Relaxed structures: BaRu2As2

Films of BaRu2As2 with (101) faces were cut to different thicknesses. Each has the bulk's composition, and bare surfaces. Indices refer to the conventional cell of the ordered crystal (I4/mmm). The in-plane lattice was held at the bulk's, and all atoms relaxed.

BaRu2As2 (I4/mmm), relaxed in PBE (Quantum ESPRESSO):
{"group": "I4/mmm", "cell": {"a": 4.201, "c": 12.36}, "sites": [["As", "4e", 0, 0, 0.3507], ["Ba", "2a", 0, 0, 0], ["Ru", "4d", 0, 0.5, 0.25]]}

The (101) surface of BaRu2As2 (I4/mmm), 4.0 Å film, relaxed in PBE (Quantum ESPRESSO):
5
Lattice="4.2004 0 0 -2.1002 6.5262 0 0 0 15.7854" pbc="T T F"
As 0 5.326 6.418
Ru 2.1 4.313 7.031
Ba 0 1.354 7.893
Ru 0 4.921 8.755
As 2.1 3.908 9.367

The (101) surface of BaRu2As2 (I4/mmm), 7.9 Å film, relaxed in PBE (Quantum ESPRESSO):
10
Lattice="4.2004 0 0 -2.1002 6.5262 0 0 0 19.7571" pbc="T T F"
As 0 5.182 6.503
Ru 2.1 4.183 7.074
Ba 0 1.237 7.694
Ru 0 4.897 8.917
As 2.1 3.705 9.426
As 2.1 0.356 10.331
Ru 2.1 5.691 10.84
Ba 0 2.825 12.063
Ru 0 6.405 12.683
As 2.1 5.406 13.254

The (101) surface of BaRu2As2 (I4/mmm), 11.9 Å film, relaxed in PBE (Quantum ESPRESSO):
15
Lattice="4.2004 0 0 -2.1002 6.5262 0 0 0 23.7288" pbc="T T F"
As 0 5.301 6.489
Ru 2.1 4.288 7.032
Ba 0 1.24 7.737
Ru 0 4.929 8.899
As 2.1 3.72 9.354
As 2.1 0.274 10.459
Ru 2.1 5.628 10.873
Ba 0 2.708 11.864
Ru 0 6.313 12.856
As 2.1 5.142 13.27
As 2.1 1.695 14.375
Ru 0 0.487 14.83
Ba 0 4.176 15.992
Ru 2.1 1.127 16.697
As 0 0.115 17.24
